Relaxed structures: Y2Pt3Al

The amount of Ge in Y2Pt3Al was varied, by putting it in place of one Al atom in cells of 36 and 24 atoms. In each cell the atoms and the lattice relaxed.

Y2Pt3Al (P63/mmc), relaxed in PBEsol (VASP):
{"group": "P6_3/mmc", "cell": {"a": 5.5, "c": 8.264}, "sites": [["Al", "2a", 0, 0, 0], ["Pt", "6h", 0.1684, 0.3367, 0.75], ["Y", "4f", "1/3", "2/3", 0.0619]]}

Ge substituting for Al in Y2Pt3Al (P63/mmc), 16.7% Ge, relaxed in r2SCAN (VASP):
{"group": "R-3", "cell": {"a": 9.604, "c": 24.955}, "sites": [["Al", "3b", 0, 0, 0.5], ["Al", "6c", 0, 0, 0.1679], ["Al", "6c", 0, 0, 0.3337], ["Ge", "3a", 0, 0, 0], ["Pt", "18f", 0.0002, 0.8318, 0.9136], ["Pt", "18f", 0.0003, 0.8322, 0.2506], ["Pt", "18f", 0.0006, 0.1684, 0.4162], ["Y", "18f", 0, 0.6659, 0.1465], ["Y", "18f", 0.0003, 0.3311, 0.98]]}

Ge substituting for Al in Y2Pt3Al (P63/mmc), 16.7% Ge, relaxed in PBEsol (VASP):
{"group": "R-3", "cell": {"a": 9.513, "c": 24.856}, "sites": [["Al", "3b", 0, 0, 0.5], ["Al", "6c", 0, 0, 0.1678], ["Al", "6c", 0, 0, 0.3336], ["Ge", "3a", 0, 0, 0], ["Pt", "18f", 0.0001, 0.1687, 0.914], ["Pt", "18f", 0.0004, 0.1685, 0.2506], ["Pt", "18f", 0.0005, 0.8319, 0.4162], ["Y", "18f", 0, 0.6692, 0.9795], ["Y", "18f", 0.0002, 0.6658, 0.8539]]}

Ge substituting for Al in Y2Pt3Al (P63/mmc), 25% Ge, relaxed in r2SCAN (VASP):
{"group": "P-3m1", "cell": {"a": 5.542, "c": 16.649}, "sites": [["Al", "1b", 0, 0, 0.5], ["Al", "2c", 0, 0, 0.2515], ["Ge", "1a", 0, 0, 0], ["Pt", "6i", 0.1682, 0.3363, 0.8719], ["Pt", "6i", 0.1683, 0.3365, 0.3754], ["Y", "2d", "1/3", "2/3", 0.03], ["Y", "2d", "1/3", "2/3", 0.2201], ["Y", "2d", "1/3", "2/3", 0.5308], ["Y", "2d", "1/3", "2/3", 0.7192]]}

Ge substituting for Al in Y2Pt3Al (P63/mmc), 25% Ge, relaxed in PBEsol (VASP):
{"group": "P-3m1", "cell": {"a": 5.491, "c": 16.58}, "sites": [["Al", "1b", 0, 0, 0.5], ["Al", "2c", 0, 0, 0.2514], ["Ge", "1a", 0, 0, 0], ["Pt", "6i", 0.1684, 0.3369, 0.8722], ["Pt", "6i", 0.1685, 0.3371, 0.3755], ["Y", "2d", "1/3", "2/3", 0.0306], ["Y", "2d", "1/3", "2/3", 0.2195], ["Y", "2d", "1/3", "2/3", 0.5315], ["Y", "2d", "1/3", "2/3", 0.7188]]}
